Relaxed structures: Ga6Al15SiP20

A second Si atom was put on P sites at different distances from the first, in Si-doped Ga2Al5P7. All runs used one cell of 42 atoms, in which the atoms and the lattice relaxed.

Ga6Al15SiP20 (Cm), relaxed in r2SCAN:
{"group": "Cm", "cell": {"a": 6.707, "b": 11.615, "c": 22.334, "beta": 95.74}, "sites": [["Al", "2a", 0.0479, 0, 0.143], ["Al", "2a", 0.1181, 0.5, 0.859], ["Al", "2a", 0.1933, 0, 0.569], ["Al", "2a", 0.406, 0.5, 0.7177], ["Al", "2a", 0.4767, 0, 0.4266], ["Al", "4b", 0.0476, 0.3332, 0.1428], ["Al", "4b", 0.1204, 0.1675, 0.859], ["Al", "4b", 0.1875, 0.3315, 0.5689], ["Al", "4b", 0.4052, 0.1667, 0.7155], ["Al", "4b", 0.475, 0.3339, 0.4266], ["Ga", "2a", 0.2614, 0.5, 0.2842], ["Ga", "2a", 0.3333, 0, 0.0007], ["Ga", "4b", 0.2616, 0.1667, 0.2847], ["Ga", "4b", 0.3337, 0.3335, 0.0007], ["P", "2a", 0.0122, 0, 0.0364], ["P", "2a", 0.0819, 0.5, 0.7523], ["P", "2a", 0.156, 0, 0.462], ["P", "2a", 0.2259, 0.5, 0.1778], ["P", "2a", 0.2971, 0, 0.8944], ["P", "2a", 0.4405, 0, 0.3199], ["P", "4b", 0.012, 0.3333, 0.0362], ["P", "4b", 0.0853, 0.1678, 0.7524], ["P", "4b", 0.153, 0.3323, 0.462], ["P", "4b", 0.2261, 0.1667, 0.1781], ["P", "4b", 0.2986, 0.3339, 0.8944], ["P", "4b", 0.3691, 0.1667, 0.6076], ["P", "4b", 0.4397, 0.3336, 0.3199], ["Si", "2a", 0.3697, 0.5, 0.6092]]}

Ga6Al15SiP20 (Cm), relaxed in PBEsol:
{"group": "Cm", "cell": {"a": 6.694, "b": 11.593, "c": 22.293, "beta": 95.73}, "sites": [["Al", "2a", 0.048, 0, 0.143], ["Al", "2a", 0.1179, 0.5, 0.859], ["Al", "2a", 0.1932, 0, 0.569], ["Al", "2a", 0.406, 0.5, 0.7178], ["Al", "2a", 0.4769, 0, 0.4266], ["Al", "4b", 0.0475, 0.3332, 0.1428], ["Al", "4b", 0.1205, 0.1675, 0.859], ["Al", "4b", 0.1876, 0.3316, 0.569], ["Al", "4b", 0.4051, 0.1667, 0.7153], ["Al", "4b", 0.4749, 0.334, 0.4266], ["Ga", "2a", 0.2614, 0.5, 0.2842], ["Ga", "2a", 0.3333, 0, 0.0008], ["Ga", "4b", 0.2616, 0.1667, 0.2847], ["Ga", "4b", 0.3338, 0.3335, 0.0008], ["P", "2a", 0.0122, 0, 0.0364], ["P", "2a", 0.0818, 0.5, 0.7524], ["P", "2a", 0.1561, 0, 0.462], ["P", "2a", 0.2259, 0.5, 0.1779], ["P", "2a", 0.297, 0, 0.8945], ["P", "2a", 0.4405, 0, 0.3198], ["P", "4b", 0.012, 0.3333, 0.0361], ["P", "4b", 0.0853, 0.1678, 0.7524], ["P", "4b", 0.153, 0.3323, 0.462], ["P", "4b", 0.2262, 0.1667, 0.1782], ["P", "4b", 0.2987, 0.3339, 0.8945], ["P", "4b", 0.3691, 0.1668, 0.6076], ["P", "4b", 0.4397, 0.3337, 0.3198], ["Si", "2a", 0.3696, 0.5, 0.6092]]}

Ga6Al15SiP20 (Cm), relaxed in r2SCAN+D4:
{"group": "Cm", "cell": {"a": 6.686, "b": 11.578, "c": 22.258, "beta": 95.74}, "sites": [["Al", "2a", 0.0486, 0, 0.141], ["Al", "2a", 0.1187, 0.5, 0.857], ["Al", "2a", 0.1899, 0, 0.5734], ["Al", "2a", 0.2607, 0.5, 0.2823], ["Al", "2a", 0.4733, 0, 0.431], ["Al", "4b", 0.0462, 0.3325, 0.141], ["Al", "4b", 0.1191, 0.1668, 0.8572], ["Al", "4b", 0.1917, 0.3339, 0.5734], ["Al", "4b", 0.2615, 0.1667, 0.2845], ["Al", "4b", 0.4791, 0.3315, 0.431], ["Ga", "2a", 0.3334, 0, 0.9992], ["Ga", "2a", 0.4053, 0.5, 0.7158], ["Ga", "4b", 0.3329, 0.3335, 0.9992], ["Ga", "4b", 0.4051, 0.1667, 0.7153], ["P", "2a", 0.0107, 0.5, 0.538], ["P", "2a", 0.0848, 0, 0.2476], ["P", "2a", 0.1545, 0.5, 0.9636], ["P", "2a", 0.2262, 0, 0.6801], ["P", "2a", 0.3696, 0, 0.1056], ["P", "2a", 0.4408, 0.5, 0.8222], ["P", "4b", 0.0136, 0.1677, 0.5381], ["P", "4b", 0.0813, 0.3322, 0.2476], ["P", "4b", 0.1546, 0.1667, 0.9638], ["P", "4b", 0.2269, 0.3336, 0.6801], ["P", "4b", 0.2976, 0.1667, 0.3924], ["P", "4b", 0.368, 0.3339, 0.1056], ["P", "4b", 0.4405, 0.1667, 0.8219], ["Si", "2a", 0.297, 0.5, 0.3908]]}

Ga6Al15Si2P19 (Cm), close pair, relaxed in r2SCAN:
{"group": "Cm", "cell": {"a": 6.699, "b": 11.601, "c": 22.512, "beta": 95.68}, "sites": [["Al", "2a", 0.0722, 0.5, 0.7161], ["Al", "2a", 0.1404, 0, 0.4241], ["Al", "2a", 0.214, 0.5, 0.1424], ["Al", "2a", 0.2892, 0, 0.8608], ["Al", "2a", 0.35, 0.5, 0.5652], ["Al", "4b", 0.0737, 0.1666, 0.7205], ["Al", "4b", 0.1416, 0.3329, 0.4241], ["Al", "4b", 0.2143, 0.1666, 0.1426], ["Al", "4b", 0.286, 0.3344, 0.8607], ["Al", "4b", 0.3576, 0.1642, 0.5652], ["Ga", "2a", 0.0009, 0, 0.0014], ["Ga", "2a", 0.4278, 0, 0.2834], ["Ga", "4b", 0.0003, 0.3331, 0.0014], ["Ga", "4b", 0.4276, 0.3334, 0.283], ["P", "2a", 0.0357, 0.5, 0.6071], ["P", "2a", 0.1056, 0, 0.3185], ["P", "2a", 0.1789, 0.5, 0.0367], ["P", "2a", 0.2553, 0, 0.755], ["P", "2a", 0.3183, 0.5, 0.4596], ["P", "2a", 0.3927, 0, 0.1778], ["P", "2a", 0.4668, 0.5, 0.896], ["P", "4b", 0.1063, 0.333, 0.3185], ["P", "4b", 0.1791, 0.1666, 0.037], ["P", "4b", 0.2501, 0.335, 0.7549], ["P", "4b", 0.3204, 0.1659, 0.4596], ["P", "4b", 0.3925, 0.3334, 0.1775], ["P", "4b", 0.4647, 0.1674, 0.896], ["Si", "4b", 0.0369, 0.1667, 0.6118]]}

Ga6Al15Si2P19 (Cm), close pair, relaxed in PBEsol:
{"group": "Cm", "cell": {"a": 6.683, "b": 11.573, "c": 22.483, "beta": 95.66}, "sites": [["Al", "2a", 0.1494, 0, 0.4349], ["Al", "2a", 0.2105, 0.5, 0.1392], ["Al", "2a", 0.286, 0, 0.8577], ["Al", "2a", 0.3598, 0.5, 0.5761], ["Al", "2a", 0.4279, 0, 0.2843], ["Al", "4b", 0.1427, 0.3355, 0.4349], ["Al", "4b", 0.2141, 0.1655, 0.1392], ["Al", "4b", 0.2856, 0.3335, 0.8574], ["Al", "4b", 0.3584, 0.1671, 0.576], ["Al", "4b", 0.4261, 0.3334, 0.2793], ["Ga", "2a", 0.0722, 0.5, 0.7166], ["Ga", "2a", 0.4989, 0.5, 0.9985], ["Ga", "4b", 0.0724, 0.1666, 0.7171], ["Ga", "4b", 0.4996, 0.1669, 0.9985], ["P", "2a", 0.0328, 0, 0.1038], ["P", "2a", 0.1071, 0.5, 0.8221], ["P", "2a", 0.1818, 0, 0.5405], ["P", "2a", 0.2442, 0.5, 0.2449], ["P", "2a", 0.3211, 0, 0.9635], ["P", "2a", 0.3945, 0.5, 0.6817], ["P", "2a", 0.4643, 0, 0.393], ["P", "4b", 0.0353, 0.3325, 0.1038], ["P", "4b", 0.1075, 0.1666, 0.8224], ["P", "4b", 0.1796, 0.3341, 0.5405], ["P", "4b", 0.25, 0.1648, 0.245], ["P", "4b", 0.3209, 0.3334, 0.9631], ["P", "4b", 0.3937, 0.167, 0.6817], ["Si", "4b", 0.463, 0.3333, 0.388]]}

Ga6Al15Si2P19 (Cm), close pair, relaxed in r2SCAN+D4:
{"group": "Cm", "cell": {"a": 6.676, "b": 11.562, "c": 22.444, "beta": 95.68}, "sites": [["Al", "2a", 0.1499, 0, 0.4349], ["Al", "2a", 0.2108, 0.5, 0.1392], ["Al", "2a", 0.286, 0, 0.8576], ["Al", "2a", 0.3595, 0.5, 0.576], ["Al", "2a", 0.4279, 0, 0.2839], ["Al", "4b", 0.1425, 0.3358, 0.4349], ["Al", "4b", 0.2141, 0.1656, 0.1392], ["Al", "4b", 0.2857, 0.3334, 0.8574], ["Al", "4b", 0.3583, 0.1671, 0.576], ["Al", "4b", 0.4264, 0.3334, 0.2793], ["Ga", "2a", 0.0722, 0.5, 0.7167], ["Ga", "2a", 0.4991, 0.5, 0.9985], ["Ga", "4b", 0.0724, 0.1666, 0.7171], ["Ga", "4b", 0.4997, 0.1669, 0.9985], ["P", "2a", 0.0332, 0, 0.1039], ["P", "2a", 0.1072, 0.5, 0.8222], ["P", "2a", 0.1816, 0, 0.5405], ["P", "2a", 0.2447, 0.5, 0.2449], ["P", "2a", 0.3211, 0, 0.9633], ["P", "2a", 0.3944, 0.5, 0.6816], ["P", "2a", 0.4643, 0, 0.3929], ["P", "4b", 0.0354, 0.3326, 0.1039], ["P", "4b", 0.1075, 0.1666, 0.8225], ["P", "4b", 0.1795, 0.334, 0.5405], ["P", "4b", 0.2501, 0.1649, 0.245], ["P", "4b", 0.321, 0.3334, 0.963], ["P", "4b", 0.3937, 0.167, 0.6816], ["Si", "4b", 0.4629, 0.3333, 0.3881]]}

Ga6Al15Si2P19 (P1), far pair, spin-polarized, relaxed in r2SCAN:
42
Lattice="0.0014 6.7206 0.0151 5.8292 3.3615 0.0067 -1.9397 -1.1707 -22.2328" pbc="T T T"
P -0.006 2.175 -19.885
Si 3.889 2.201 -19.879
P 1.956 5.534 -19.878
Al 1.9 3.308 -19.045
Al 3.888 6.617 -19.038
Al 0.049 6.668 -19.039
P 1.921 3.33 -16.673
P 0.03 6.69 -16.667
P 3.89 6.701 -16.661
Al 1.947 1.096 -15.862
Al 3.89 4.431 -15.92
Al 0.002 4.457 -15.855
P 1.946 1.12 -13.478
P 0.001 4.482 -13.47
Si 3.889 4.492 -13.493
Al 0.029 2.254 -12.652
Al 1.918 5.613 -12.643
Al 3.887 8.926 -12.646
P 0.014 2.244 -10.267
P 3.888 2.231 -10.274
P 1.935 5.604 -10.259
Al -0.004 -0.001 -9.5
Al 1.951 3.36 -9.49
Al 3.889 6.711 -9.488
P -0.002 -0.009 -7.126
P 1.947 3.352 -7.116
P 3.888 6.71 -7.112
Ga 1.943 1.108 -6.346
Ga 0.002 4.468 -6.336
Ga 3.889 4.469 -6.332
P 0.001 4.464 -3.966
P 3.891 4.461 -3.965
P 1.942 7.82 -3.962
Al 0.002 2.222 -3.194
Al 1.949 5.578 -3.189
Al 3.882 8.937 -3.182
P 0.001 2.216 -0.824
P 1.95 5.572 -0.823
P 3.882 8.933 -0.815
Ga 1.942 3.334 -0.027
Ga 0.002 6.68 -0.015
Ga 3.888 6.694 -0.02

Ga6Al15Si2P19 (P1), far pair, spin-polarized, relaxed in PBEsol:
42
Lattice="0.0008 6.7067 0.0153 5.8168 3.3541 0.0071 -1.937 -1.1687 -22.1932" pbc="T T T"
P -0.008 2.167 -19.855
Si 3.88 2.194 -19.847
P 1.951 5.52 -19.847
Al 1.893 3.299 -19.013
Al 3.879 6.605 -19.005
Al 0.049 6.653 -19.006
P 1.915 3.323 -16.645
P 0.03 6.676 -16.637
P 3.881 6.685 -16.632
Al 3.88 4.421 -15.893
Al 1.944 1.093 -15.832
Al 0 4.446 -15.824
P 1.942 1.118 -13.452
Si 3.88 4.482 -13.471
P -0.001 4.473 -13.444
Al 0.028 2.249 -12.628
Al 1.913 5.601 -12.62
Al 3.878 8.909 -12.621
P 3.879 2.226 -10.253
P 0.013 2.24 -10.247
P 1.93 5.593 -10.239
Al -0.005 -0.001 -9.481
Al 1.947 3.354 -9.471
Al 3.88 6.696 -9.469
P -0.003 -0.009 -7.11
P 1.943 3.345 -7.099
P 3.879 6.696 -7.095
Ga 1.938 1.105 -6.336
Ga 0.001 4.459 -6.326
Ga 3.88 4.459 -6.32
P 0.001 4.456 -3.961
P 3.882 4.452 -3.958
P 1.936 7.804 -3.957
Al 0.002 2.219 -3.188
Al 1.945 5.566 -3.182
Al 3.872 8.918 -3.176
P 0 2.21 -0.822
P 1.945 5.56 -0.819
P 3.873 8.914 -0.811
Ga 1.937 3.326 -0.029
Ga 0 6.667 -0.019
Ga 3.88 6.679 -0.021

Ga6Al15Si2P19 (P1), far pair, spin-polarized, relaxed in r2SCAN+D4:
42
Lattice="0.0006 6.6965 0.0141 5.8086 3.3488 0.0066 -1.9345 -1.1631 -22.168" pbc="T T T"
P -0.008 2.169 -19.831
Si 3.873 2.195 -19.829
P 1.948 5.517 -19.824
Al 1.891 3.298 -18.989
Al 0.047 6.646 -18.982
Al 3.874 6.597 -18.981
P 1.913 3.321 -16.625
P 0.028 6.669 -16.619
P 3.875 6.678 -16.613
Al 3.875 4.418 -15.871
Al 1.94 1.094 -15.814
Al 0 4.443 -15.807
Si 3.873 4.476 -13.454
P 1.939 1.117 -13.438
P -0.002 4.467 -13.43
Al 0.028 2.245 -12.614
Al 1.91 5.593 -12.606
Al 3.873 8.895 -12.606
P 0.013 2.237 -10.236
P 3.873 2.223 -10.241
P 1.927 5.585 -10.229
Al -0.004 0 -9.47
Al 1.943 3.349 -9.461
Al 3.874 6.687 -9.459
P -0.003 -0.008 -7.104
P 1.94 3.341 -7.094
P 3.873 6.686 -7.09
Ga 1.935 1.104 -6.327
Ga 0.001 4.453 -6.318
Ga 3.874 4.453 -6.313
P 3.876 4.446 -3.954
P 0 4.45 -3.956
P 1.934 7.793 -3.952
Al 0.001 2.216 -3.187
Al 1.941 5.558 -3.181
Al 3.867 8.905 -3.175
P 0 2.21 -0.825
P 1.942 5.553 -0.822
P 3.867 8.902 -0.816
Ga 1.934 3.322 -0.03
Ga 0 6.659 -0.021
Ga 3.874 6.67 -0.023
